Relaxed structures: In3Ag5O4

In In3Ag5O4, every In atom was replaced by Li or Na. Each began in the structure of In3Ag5O4, and the atoms and the lattice relaxed within its symmetry.

Li3Ag5O4 (C2/m), unstable to distortion according to a learned potential, relaxed in r2SCAN:
{"group": "C2/m", "cell": {"a": 10.362, "b": 6.418, "c": 7.263, "beta": 132.92}, "sites": [["Ag", "2b", 0, 0.5, 0], ["Ag", "2c", 0, 0, 0.5], ["Ag", "2d", 0, 0.5, 0.5], ["Ag", "4f", 0.25, 0.25, 0.5], ["Li", "2a", 0, 0, 0], ["Li", "4e", 0.25, 0.25, 0], ["O", "4i", 0.0723, 0, 0.2983], ["O", "4i", 0.1384, 0.5, 0.8862]]}

Li3Ag5O4 (C2/m), held on the lattice of In3Ag5O4, relaxed in PBEsol:
{"group": "C2/m", "cell": {"a": 10.488, "b": 6.241, "c": 7.598, "beta": 117.2}, "sites": [["Ag", "2b", 0, 0.5, 0], ["Ag", "2c", 0, 0, 0.5], ["Ag", "2d", 0, 0.5, 0.5], ["Ag", "4e", 0.25, 0.25, 0], ["Li", "2a", 0, 0, 0], ["Li", "4f", 0.25, 0.25, 0.5], ["O", "4i", 0.1062, 0, 0.8479], ["O", "4i", 0.1347, 0.5, 0.3681]]}

Li3Ag5O4 (C2/m), held on the lattice of In3Ag5O4, relaxed in r2SCAN:
{"group": "C2/m", "cell": {"a": 11.197, "b": 6.228, "c": 7.474, "beta": 118.0}, "sites": [["Ag", "2b", 0, 0.5, 0], ["Ag", "2c", 0, 0, 0.5], ["Ag", "2d", 0, 0.5, 0.5], ["Ag", "4e", 0.25, 0.25, 0], ["Li", "2a", 0, 0, 0], ["Li", "4f", 0.25, 0.25, 0.5], ["O", "4i", 0.1049, 0, 0.8532], ["O", "4i", 0.1333, 0.5, 0.3697]]}
